Crystal record: V5Ni4Si4 (I4/m)

The starting structure is that of Ta5Ni4P4 (I4/m), with Ta replaced by V, and P replaced by Si.

VASP relaxed the atoms and the lattice in PBE, with PBE PAW potentials (Si, V_pv, Ni_pv), a 520 eV cutoff, Gaussian smearing of 0.1 eV and 8×8×8 k-points along the computed cell's own vectors. The spins are collinear and spin–orbit coupling is left out, so no moment has an orbital part. An atom's moment is the part within a sphere round it, so the atoms' moments needn't add up to the cell's.

Computing times, on virtual CPUs of a shared server
Method | k-points | Work | Runs | Total CPU time
PBE (VASP) | 8×8×8 | 1 cell of 13 atoms, relaxed | 6 | 11 h
A total includes any relaxation, mostly from another method's geometry, and further runs for band edges, spin states, other properties or references, whose cells and meshes can differ.

The PBE formation energy is against the pure elements, each relaxed by the same method, and has no fitted corrections. In a test on known compounds, such values lay typically 0.05 eV per atom from measured enthalpies, and over 0.18 in one case of ten. It doesn't show whether the crystal is stable against other compounds.

Net spin moment of the 13-atom cell: PBE gives 0.00 μB
Formation energy: PBE gives −0.501 eV/atom
Volume: PBE gives 12.43 Å³ per atom

In PBE the state given has no atom with a moment of 0.1 μB or more, and no gap or one of under 0.1 eV. Its spins started with sizes of 2.5 μB on V and 1.5 μB on Ni. The crystal was first relaxed from a start with parallel spins, and two other patterns of signs were then tried at that geometry. Both ended with much the same moments as the first. An order that wasn't tried may lie lower. The relaxation kept the symmetry of the atoms and their starting spins. Any distortions of under 0.02 Å were then averaged out.

The crystal is tetragonal (I4/m). Its 13-atom cell in fractional coordinates:
a, b, c = 3.471, 7.041, 7.041 Å; α, β, γ = 93.48°, 104.27°, 75.73°
Si 0.749 0.813 0.3111
Si 0.251 0.187 0.6889
Si 0.4379 0.3111 0.187
Si 0.5621 0.6889 0.813
V 0.8755 0.93 0.681
V 0.1245 0.07 0.319
V 0.1945 0.681 0.07
V 0.8055 0.319 0.93
V 0.5 0 0
Ni 0.6076 0.3096 0.5249
Ni 0.3924 0.6904 0.4751
Ni 0.0827 0.5249 0.6904
Ni 0.9173 0.4751 0.3096

Spin moments in μB, in the same order of atoms:
PBE: 0.00 0.00 0.00 0.00 0.00 0.00 0.00 0.00 0.00 0.00 0.00 0.00 0.00